AlSn2TaO6 (Fm-3m)

This crystal was built from ScPb2TaO6 (Fm-3m) by replacing Pb by Sn, then replacing Sc by Al.

r2SCAN: meta-GGA DFT (VASP), gave the structure
HSE06: hybrid DFT (VASP), at the r2SCAN geometry
PBEsol: plane-wave DFT (VASP), relaxed for itself
SevenNet-0: machine-learned potential, relaxed for itself

Computing times, on virtual CPUs of a shared Intel Xeon server
Method | k-points | One run
r2SCAN (VASP) | 7×7×7 | 2.7 min on 1 CPU
PBEsol (VASP) | 7×7×7 | 54 s on 1 CPU
HSE06 (VASP) | 6×6×6 | 6.4 min on 16 CPUs
SevenNet-0 | n/a | under 1 s on 1 CPU
One run is the wall time to compute the 10-atom cell from scratch, at fixed geometry with those k-points, plus any analysis of its bands, orbitals and charges, which differs between methods. HSE06 (VASP) takes its exact exchange from every second k-point along each axis.

A machine-learned potential finds that this structure, once disturbed, distorts and gains at least 32 meV per atom. Optical values are for the mean permittivity over polarisations, from direct transitions, broadened by 0.1 eV or more, and lack excitons, local fields and phonons. They have a k-mesh of their own, which can leave them a few per cent off. For HSE06 they come from the transitions of r2SCAN, all moved by the difference between the direct gaps, which can jump by a few tenths of an eV where that gap changes its k-point or its bands. The onset of absorption is not the band gap. In tests on known crystals, it was typically 23% too low in PBEsol and 8% too low in r2SCAN, but 9% too high with the hybrid HSE06. They have a k-mesh of their own (10×10×10), which can leave them a few per cent off. In tests on transparent crystals, the index at 589 nm was typically 11% too high in PBEsol and 6% too high in r2SCAN, and 3 or 4% off with the hybrid HSE06. In tests on known crystals, the index and extinction at 193 nm were typically 0.1 off, and at times 0.6. A method whose gap is too narrow can find absorption in a crystal that is really transparent at that wavelength.

{"space_group": "Fm-3m (No. 225)", "abc_angstrom": [7.808, 7.808, 7.808], "angles": [90, 90, 90], "sites": [["O", "24e", 0, 0, 0.2452], ["Al", "4a", 0, 0, 0], ["Ta", "4b", 0, 0, 0.5], ["Sn", "8c", 0.25, 0.25, 0.25]]}

Ta has 6 O at 1.99 Å; Al has 6 O at 1.91 Å.

Property | r2SCAN | HSE06 | PBEsol | SevenNet-0
Band gap (eV) | 2.24 | 2.78 | 1.78 | n/a
Formation energy (eV/atom) | −2.305 | n/a | −2.233 | −2.141
Volume per atom (Å³) | 11.90 | n/a | 11.81 | 12.16
Onset of strong absorption (10 per μm), in eV | n/a | 3.32 | 3.00 | n/a
Reflectance at 589 nm (%) | 23.8 | 20.9 | 27.2 | n/a
Refractive index at 589 nm | 2.90 | 2.69 | 3.15 | n/a
Extinction coefficient at 193 nm | 2.29 | 2.85 | 2.14 | n/a
Harmonic-mean electron mass (m_e) | 0.257 | n/a | 0.234 | n/a

In r2SCAN the gap is direct; the valence edge is mainly O p and Sn s; the conduction edge is mainly Sn p.

At 0 K, PBEsol finds it unstable, with imaginary vibration at the zone centre (down to 119i cm⁻¹).